Crystal record: NbMoB2 (Amm2)

This crystal was derived from TaMoB2 (Amm2) by replacing Ta by Nb.

Method
r2SCAN: meta-GGA DFT (our DFT code), gave the structure
HSE06: hybrid DFT (our DFT code), relaxed for itself

Computing times, on virtual CPUs of a shared AMD EPYC server
Method | k-points | One run
r2SCAN (our DFT code) | 12×12×12 | 58 s on 1 CPU
r2SCAN+SOC (our DFT code) | 12×12×12 | 1.8 min on 1 CPU
HSE06 (our DFT code) | 10×10×10 | 36 s on 4 CPUs
HSE03 (our DFT code) | 10×10×10 | 34 s on 4 CPUs
RPA@r2SCAN (VASP) | n/a | not given
One run is the wall time to compute the 4-atom cell from scratch, at fixed geometry with those k-points, plus any analysis of its bands, orbitals and charges, which differs between methods. The RPA's time for a cell covers about twenty starts of its program, on the primitive cell and several k-meshes, which count as one run.

The plasma energy is the unscreened one, from the bands' slopes on the Fermi surface, which was sampled on a fine grid of its own, and not on the k-mesh. It is not the plasmon's energy, which is shifted by transitions between bands. Among metals that have been measured, Drude fits to optical data mostly come within 10% of such values for simple and noble metals. They are up to about 40% lower for transition metals and their compounds, and lower still for strongly correlated ones. The mean over directions is a root mean square. The resistivity is only the part that phonons cause in a perfect, ordered crystal, by the Boltzmann equation with harmonic phonons and no thermal expansion. In tests, half of 74 compounds measured 1.1 to 2 times r2SCAN's value, or 1.2 to 2.1 times PBEsol's, in part from their defects. A quarter measured more, carbides often several times as much, and a few about a third less than was computed. The mean over directions is the inverse of the mean conductivity, and is near a polycrystal's value. HSE06 tends to make a metal's bands too wide and its moments too large, so a GGA is often nearer to measurement.

Structure
Orthorhombic, Amm2 (No. 38), with a = 3.119 Å, b = 3.227 Å, c = 8.606 Å
B 2a (0, 0, 0.294), 2b (1/2, 0, 0.411)
Mo 2b (1/2, 0, 0.710)
Nb 2a (0, 0, 0.001)

Properties
Property | Method and value
Formation energy (eV/atom) | r2SCAN gives −0.696, HSE06 gives −0.749
Volume per atom (Å³) | r2SCAN gives 10.83, HSE06 gives 10.68
Resistivity from phonons at 300 K (mean over directions), in μΩ cm | r2SCAN gives 14.5
Drude plasma energy (mean over directions), in eV | r2SCAN gives 5.95

It has no band gap in r2SCAN, and the states at the Fermi level are mainly Mo d and Nb d. It has none in HSE06 or HSE03 either.

Stability
At 0 K, r2SCAN finds no imaginary vibration in a supercell of 256 atoms. The RPA's numerical error is about 5 meV per atom in a crystal with a clear gap and 15 in one without, or at times three times that, so it doesn't resolve smaller differences. In RPA@r2SCAN (VASP), at the r2SCAN geometry, this crystal's formation energy from the elements is −0.678 eV/atom.